Relaxed structures: HfZrNi2Sn2

Biaxial strain was applied to HfZrNi2Sn2 in the (11-20) plane. Positive strain is tensile. Indices refer to the conventional cell of the ordered crystal (R3m). On the cubic axes of the simpler crystal in which Zr and Hf aren't told apart, (11-20) is of the type {110}. The atoms and the rest of the lattice relaxed, so that the only stress is the imposed one.

HfZrNi2Sn2 (R3m), +1.5% biaxial strain in the (11-20) plane, relaxed in PBE (VASP):
{"group": "Cm", "cell": {"a": 7.623, "b": 4.292, "c": 7.624, "beta": 109.47}, "sites": [["Hf", "2a", 0.0004, 0.5, 0.4994], ["Ni", "2a", 0.3747, 0.5, 0.6232], ["Ni", "2a", 0.3758, 0, 0.1265], ["Sn", "2a", 0.2488, 0, 0.7493], ["Sn", "2a", 0.2497, 0.5, 0.252], ["Zr", "2a", 0.0005, 0, 0.9996]]}

HfZrNi2Sn2 (R3m), +3% biaxial strain in the (11-20) plane, relaxed in PBE (VASP):
{"group": "Cm", "cell": {"a": 7.736, "b": 4.248, "c": 7.737, "beta": 109.47}, "sites": [["Hf", "2a", 0.0009, 0.5, 0.4988], ["Ni", "2a", 0.3748, 0.5, 0.6227], ["Ni", "2a", 0.3761, 0, 0.1265], ["Sn", "2a", 0.2481, 0, 0.7499], ["Sn", "2a", 0.249, 0.5, 0.2529], ["Zr", "2a", 0.001, 0, 0.9992]]}

HfZrNi2Sn2 (R3m), +4.5% biaxial strain in the (11-20) plane, relaxed in PBE (VASP):
{"group": "Cm", "cell": {"a": 7.848, "b": 4.205, "c": 7.849, "beta": 109.47}, "sites": [["Hf", "2a", 0.0014, 0.5, 0.4983], ["Ni", "2a", 0.375, 0.5, 0.6223], ["Ni", "2a", 0.3764, 0, 0.1265], ["Sn", "2a", 0.2474, 0, 0.7505], ["Sn", "2a", 0.2483, 0.5, 0.2537], ["Zr", "2a", 0.0015, 0, 0.9988]]}

HfZrNi2Sn2 (R3m), +4.5% biaxial strain in the (11-20) plane, other dimensions held, relaxed in PBE (VASP):
{"group": "Cm", "cell": {"a": 7.848, "b": 4.336, "c": 7.849, "beta": 109.47}, "sites": [["Hf", "2a", 0.0005, 0.5, 0.4991], ["Ni", "2a", 0.3747, 0.5, 0.6224], ["Ni", "2a", 0.3762, 0, 0.1269], ["Sn", "2a", 0.2484, 0, 0.7493], ["Sn", "2a", 0.2495, 0.5, 0.2526], ["Zr", "2a", 0.0007, 0, 0.9997]]}
